Relaxed structures: Hf2TiWNi2Si6

In Hf2TiWNi2Si6, every Ti atom was replaced by V, Zr or Ta. Each began in the structure of Hf2TiWNi2Si6, and the atoms and the lattice relaxed within its symmetry.

Hf2VWNi2Si6 (Cm), relaxed in PBEsol (VASP):
{"group": "Cm", "cell": {"a": 7.301, "b": 7.269, "c": 6.713, "beta": 105.78}, "sites": [["Hf", "4b", 0.201, 0.2518, 0.804], ["Ni", "4b", 0.0349, 0.25, 0.1393], ["Si", "2a", 0.1153, 0.5, 0.4736], ["Si", "2a", 0.1218, 0, 0.4742], ["Si", "2a", 0.4773, 0, 0.9235], ["Si", "2a", 0.4841, 0.5, 0.9223], ["Si", "4b", 0.3662, 0.2462, 0.4648], ["V", "2a", 0.298, 0, 0.1941], ["W", "2a", 0.2994, 0.5, 0.196]]}

Hf2ZrWNi2Si6 (Cm), relaxed in PBEsol (VASP):
{"group": "Cm", "cell": {"a": 7.419, "b": 7.25, "c": 6.98, "beta": 105.38}, "sites": [["Hf", "4b", 0.1999, 0.249, 0.7995], ["Ni", "4b", 0.031, 0.2503, 0.1234], ["Si", "2a", 0.1173, 0, 0.4833], ["Si", "2a", 0.1245, 0.5, 0.4861], ["Si", "2a", 0.469, 0.5, 0.9143], ["Si", "2a", 0.4873, 0, 0.9123], ["Si", "4b", 0.371, 0.2539, 0.4824], ["W", "2a", 0.3006, 0.5, 0.2054], ["Zr", "2a", 0.2974, 0, 0.188]]}

Hf2TaWNi2Si6 (Cm), relaxed in PBEsol (VASP):
{"group": "Cm", "cell": {"a": 7.36, "b": 7.255, "c": 6.868, "beta": 105.55}, "sites": [["Hf", "4b", 0.2006, 0.2501, 0.8017], ["Ni", "4b", 0.032, 0.25, 0.1274], ["Si", "2a", 0.1192, 0, 0.4808], ["Si", "2a", 0.1215, 0.5, 0.4819], ["Si", "2a", 0.4758, 0.5, 0.9171], ["Si", "2a", 0.4826, 0, 0.9168], ["Si", "4b", 0.3687, 0.2511, 0.4758], ["Ta", "2a", 0.2983, 0, 0.1925], ["W", "2a", 0.2999, 0.5, 0.201]]}
